Relaxed structures: Al5InN6

Shear strain was applied to Al5InN6 between [1-100] and [0001]. The strain is the decrease of the right angle between them, in hundredths of a radian. Indices refer to the conventional cell of the ordered crystal (P-3m1). Only the atoms relaxed in the strained cells.

Al5InN6 (P-3m1), +1.8% shear strain between [1-100] and [0001], relaxed in LDA (ABINIT):
{"group": "C2/m", "cell": {"a": 5.027, "b": 2.902, "c": 14.354, "beta": 91.03}, "sites": [["Al", "2a", 0, 0, 0], ["Al", "4i", 0.1661, 0.5, 0.8396], ["Al", "4i", 0.1672, 0.5, 0.3211], ["In", "2c", 0, 0, 0.5], ["N", "4i", 0.0008, 0, 0.2405], ["N", "4i", 0.165, 0.5, 0.6024], ["N", "4i", 0.167, 0.5, 0.0802]]}

Al5InN6 (P-3m1), +3.6% shear strain between [1-100] and [0001], relaxed in LDA (ABINIT):
{"group": "C2/m", "cell": {"a": 5.027, "b": 2.902, "c": 14.356, "beta": 92.06}, "sites": [["Al", "2a", 0, 0, 0], ["Al", "4i", 0.1656, 0.5, 0.8396], ["Al", "4i", 0.1679, 0.5, 0.321], ["In", "2c", 0, 0, 0.5], ["N", "4i", 0.0017, 0, 0.2405], ["N", "4i", 0.1631, 0.5, 0.6024], ["N", "4i", 0.1673, 0.5, 0.0802]]}

Al5InN6 (P-3m1), +5.4% shear strain between [1-100] and [0001], relaxed in LDA (ABINIT):
{"group": "C2/m", "cell": {"a": 5.028, "b": 2.902, "c": 14.359, "beta": 93.09}, "sites": [["Al", "2a", 0, 0, 0], ["Al", "4i", 0.1649, 0.5, 0.8396], ["Al", "4i", 0.1688, 0.5, 0.321], ["In", "2c", 0, 0, 0.5], ["N", "4i", 0.0029, 0, 0.2405], ["N", "4i", 0.1608, 0.5, 0.6025], ["N", "4i", 0.1676, 0.5, 0.0802]]}
